Relaxed structures: ZrTe2

In ZrTe2, one Te atom in 18 was replaced by Cl, Sb or Bi. All runs used one cell of 27 atoms, in which the atoms and the lattice relaxed.

Cl substituting for Te in ZrTe2 (P-3m1), 1 in 18, relaxed in r2SCAN+D3(BJ):
{"group": "R3m", "cell": {"a": 11.893, "c": 20.232}, "sites": [["Cl", "3a", 0, 0, 0.3778], ["Te", "3a", 0, 0, 0.0204], ["Te", "3a", 0, 0, 0.6893], ["Te", "9b", 0.1096, 0.2193, 0.198], ["Te", "9b", 0.1099, 0.5549, 0.5308], ["Te", "9b", 0.111, 0.5555, 0.1992], ["Te", "18c", 0.0046, 0.337, 0.0222], ["Zr", "9b", 0.2194, 0.4388, 0.1135], ["Zr", "9b", 0.2217, 0.4434, 0.7744], ["Zr", "9b", 0.2221, 0.4441, 0.4438]]}

Cl substituting for Te in ZrTe2 (P-3m1), 1 in 18, relaxed in PBE+D3(BJ):
{"group": "R3m", "cell": {"a": 11.587, "c": 19.703}, "sites": [["Cl", "3a", 0, 0, 0.3725], ["Te", "3a", 0, 0, 0.0158], ["Te", "3a", 0, 0, 0.6843], ["Te", "9b", 0.1101, 0.2202, 0.2031], ["Te", "9b", 0.1105, 0.5552, 0.5359], ["Te", "9b", 0.1111, 0.5555, 0.2041], ["Te", "18c", 0.0036, 0.3359, 0.0173], ["Zr", "9b", 0.2204, 0.4408, 0.1124], ["Zr", "9b", 0.2217, 0.4434, 0.4436], ["Zr", "9b", 0.2221, 0.4442, 0.7755]]}

Sb substituting for Te in ZrTe2 (P-3m1), 1 in 18, relaxed in r2SCAN+D3(BJ):
{"group": "R3m", "cell": {"a": 11.936, "c": 19.975}, "sites": [["Sb", "3a", 0, 0, 0.3545], ["Te", "3a", 0, 0, 0.0227], ["Te", "3a", 0, 0, 0.6893], ["Te", "9b", 0.1102, 0.5551, 0.2], ["Te", "9b", 0.1109, 0.2218, 0.1999], ["Te", "9b", 0.1109, 0.5555, 0.5331], ["Te", "18c", 0.0005, 0.3334, 0.356], ["Zr", "9b", 0.2193, 0.1096, 0.444], ["Zr", "9b", 0.2221, 0.4442, 0.4445], ["Zr", "9b", 0.2222, 0.1111, 0.1112]]}

Sb substituting for Te in ZrTe2 (P-3m1), 1 in 18, relaxed in PBE+D3(BJ):
{"group": "R3m", "cell": {"a": 11.603, "c": 19.57}, "sites": [["Sb", "3a", 0, 0, 0.349], ["Te", "3a", 0, 0, 0.0177], ["Te", "3a", 0, 0, 0.6847], ["Te", "9b", 0.1104, 0.2208, 0.2047], ["Te", "9b", 0.1107, 0.5554, 0.5376], ["Te", "9b", 0.1108, 0.5554, 0.2048], ["Te", "18c", 0.0004, 0.3326, 0.3512], ["Zr", "9b", 0.2213, 0.1106, 0.4448], ["Zr", "9b", 0.2221, 0.4442, 0.4446], ["Zr", "9b", 0.2221, 0.4443, 0.7773]]}

Bi substituting for Te in ZrTe2 (P-3m1), 1 in 18, relaxed in r2SCAN+D3(BJ):
{"group": "R3m", "cell": {"a": 11.928, "c": 20.052}, "sites": [["Bi", "3a", 0, 0, 0.3495], ["Te", "3a", 0, 0, 0.0227], ["Te", "3a", 0, 0, 0.6897], ["Te", "9b", 0.1104, 0.2208, 0.1997], ["Te", "9b", 0.1105, 0.5552, 0.2], ["Te", "9b", 0.1106, 0.5553, 0.533], ["Te", "18c", 0.0005, 0.3345, 0.0229], ["Zr", "9b", 0.2218, 0.1109, 0.4454], ["Zr", "9b", 0.222, 0.111, 0.7781], ["Zr", "9b", 0.222, 0.4441, 0.7773]]}

Bi substituting for Te in ZrTe2 (P-3m1), 1 in 18, relaxed in PBE+D3(BJ):
{"group": "R3m", "cell": {"a": 11.595, "c": 19.681}, "sites": [["Bi", "3a", 0, 0, 0.3443], ["Te", "3a", 0, 0, 0.0178], ["Te", "3a", 0, 0, 0.6853], ["Te", "9b", 0.1102, 0.2204, 0.2042], ["Te", "9b", 0.1104, 0.5552, 0.5374], ["Te", "9b", 0.1111, 0.5555, 0.2048], ["Te", "18c", 0.0004, 0.3321, 0.3516], ["Zr", "9b", 0.2214, 0.4427, 0.1129], ["Zr", "9b", 0.2221, 0.4441, 0.7769], ["Zr", "9b", 0.2222, 0.1111, 0.7783]]}
